Relaxed structures: MgSn3O4

In MgSn3O4, every Sn atom was replaced by Cu or Ge. Each began in the structure of MgSn3O4, and the atoms and the lattice relaxed within its symmetry.

MgSn3O4 (Amm2), relaxed in rev-vdW-DF2 (VASP):
{"group": "Amm2", "cell": {"a": 3.894, "b": 7.584, "c": 9.657}, "sites": [["Mg", "2b", 0.5, 0, 0.5483], ["O", "2a", 0, 0, 0.0261], ["O", "2a", 0, 0, 0.4939], ["O", "4e", 0.5, 0.2416, 0.0067], ["Sn", "2b", 0.5, 0, 0.1367], ["Sn", "4d", 0, 0.2378, 0.8908]]}

MgCu3O4 (Amm2), held on the lattice of MgSn3O4, relaxed in rev-vdW-DF2 (VASP):
{"group": "Amm2", "cell": {"a": 3.895, "b": 7.583, "c": 9.659}, "sites": [["Cu", "2b", 0.5, 0, 0.9901], ["Cu", "4d", 0, 0.2433, 0.4816], ["Mg", "2b", 0.5, 0, 0.5522], ["O", "2a", 0, 0, 0.5442], ["O", "2a", 0, 0, 0.9714], ["O", "4e", 0.5, 0.2488, 0.9894]]}
